Relaxed structures: PbSnSTe

In PbSnSTe, one Te atom in 8 (next to 4 Pb and 2 Sn) was replaced by As or I. All runs used one cell of 32 atoms, in which the atoms and the lattice relaxed.

PbSnSTe (P-1), relaxed in PBEsol:
{"group": "P-1", "cell": {"a": 4.292, "b": 7.456, "c": 7.471, "alpha": 80.14, "beta": 89.69, "gamma": 73.71}, "sites": [["Pb", "2i", 0.3588, 0.28, 0.6211], ["S", "2i", 0.2494, 0.498, 0.2342], ["Sn", "2i", 0.1366, 0.7261, 0.8808], ["Te", "1b", 0, 0, 0.5], ["Te", "1d", 0.5, 0, 0]]}

As substituting for Te (next to 4 Pb and 2 Sn) in PbSnSTe (P-1), 1 in 8, relaxed in PBEsol:
{"group": "P-1", "cell": {"a": 9.519, "b": 9.547, "c": 11.347, "alpha": 90.62, "beta": 114.73, "gamma": 106.65}, "sites": [["As", "1c", 0, 0.5, 0], ["Pb", "2i", 0.169, 0.6613, 0.271], ["Pb", "2i", 0.1802, 0.1684, 0.7936], ["Pb", "2i", 0.3019, 0.5739, 0.9645], ["Pb", "2i", 0.318, 0.0772, 0.4545], ["S", "2i", 0.1247, 0.9485, 0.1749], ["S", "2i", 0.1281, 0.4467, 0.6793], ["S", "2i", 0.3717, 0.3047, 0.0726], ["S", "2i", 0.3734, 0.8025, 0.5712], ["Sn", "2i", 0.0644, 0.2246, 0.0827], ["Sn", "2i", 0.0701, 0.707, 0.5865], ["Sn", "2i", 0.4305, 0.5439, 0.6626], ["Sn", "2i", 0.4311, 0.0466, 0.1635], ["Te", "1b", 0, 0, 0.5], ["Te", "2i", 0.2499, 0.3748, 0.3757], ["Te", "2i", 0.2513, 0.8748, 0.8749], ["Te", "2i", 0.4976, 0.2473, 0.7478]]}

I substituting for Te (next to 4 Pb and 2 Sn) in PbSnSTe (P-1), 1 in 8, relaxed in PBEsol:
{"group": "P-1", "cell": {"a": 9.646, "b": 9.664, "c": 11.443, "alpha": 90.03, "beta": 114.71, "gamma": 107.62}, "sites": [["I", "1c", 0, 0.5, 0], ["Pb", "2i", 0.1824, 0.1736, 0.7894], ["Pb", "2i", 0.1882, 0.6741, 0.3056], ["Pb", "2i", 0.3196, 0.0806, 0.4613], ["Pb", "2i", 0.33, 0.5853, 0.9547], ["S", "2i", 0.1254, 0.4444, 0.6779], ["S", "2i", 0.1267, 0.9455, 0.1788], ["S", "2i", 0.3734, 0.8052, 0.5704], ["S", "2i", 0.3768, 0.3071, 0.0709], ["Sn", "2i", 0.0668, 0.7061, 0.5874], ["Sn", "2i", 0.0716, 0.1932, 0.0936], ["Sn", "2i", 0.4306, 0.0403, 0.1604], ["Sn", "2i", 0.4319, 0.5428, 0.6633], ["Te", "1b", 0, 0, 0.5], ["Te", "2i", 0.2487, 0.8761, 0.8751], ["Te", "2i", 0.2501, 0.3755, 0.3748], ["Te", "2i", 0.4977, 0.7489, 0.2486]]}
